MgDyAlPb2 (P3m1)

MgDyAlPb2 was modelled from MgYAlGe2 (P3m1) by replacing Ge by Pb, then replacing Y by Dy.

How was it computed?
PBEsol: plane-wave DFT (our DFT code), gave the structure
HSE06: hybrid DFT (our DFT code), relaxed for itself
PET-OMat-S: machine-learned potential, relaxed for itself

Computing times, on virtual CPUs of a shared AMD EPYC server
Method | k-points | One run
PBEsol (our DFT code) | 9×9×5 | 2.1 min on 1 CPU
r2SCAN (VASP) | 9×9×5 | not given
HISS (our DFT code) | 7×7×4 | 5.5 min on 16 CPUs
HSE06 (our DFT code) | 7×7×4 | 2.5 min on 16 CPUs
PET-OMat-S | n/a | under 1 s on 1 CPU
One run is the wall time to compute the 5-atom cell from scratch, at fixed geometry with those k-points, plus any analysis of its bands, orbitals and charges, which differs between methods.

PBEsol: Without U the 4f levels lie too near the Fermi level. HSE06: An open 4f shell can settle in one of several states, which need not be the lowest. HSE06 tends to make a metal's bands too wide and its moments too large, so a GGA is often nearer to measurement. The density of states is a broadened average over interpolated bands, and can be 20% or more from the value at the Fermi level itself. Bulk MgDyAlPb2 was computed with parallel spins. At its relaxed geometry under PBEsol, the lower of two antiparallel starts ends within 15 meV per magnetic atom, so the true order is left open.

What does the calculation predict?
Property | PBEsol | HSE06 | PET-OMat-S
Formation energy (eV/atom) | −0.197 | n/a | −0.122
Spin moment per atom (μB) | 0.92 | 0.89 | n/a
Volume per atom (Å³) | 27.09 | 28.38 | 27.71
Bulk modulus (GPa) | n/a | n/a | 47
Density of states at E_F (states/eV per atom) | 1.60 | 0.80 | n/a
Highest phonon at Γ (cm⁻¹) | 225 | n/a | 214

It has no band gap in PBEsol, and the states at the Fermi level are mainly Dy f. It has none in HISS or HSE06 either. All-electron LDA (VWN) in the program FLEUR disagrees on the density of states at E_F, giving 3.65 states/eV per atom.

What is known of its stability?
At 0 K, PBEsol finds no imaginary vibration at the zone centre.

Where are the atoms?
Trigonal, P3m1 (No. 156), with a = 4.606 Å, c = 7.373 Å
Mg 1b (1/3, 2/3, 0.362)
Al 1c (2/3, 1/3, 0.617)
Pb 1b (1/3, 2/3, 0.764), 1c (2/3, 1/3, 0.228)
Dy 1a (0, 0, 0.999)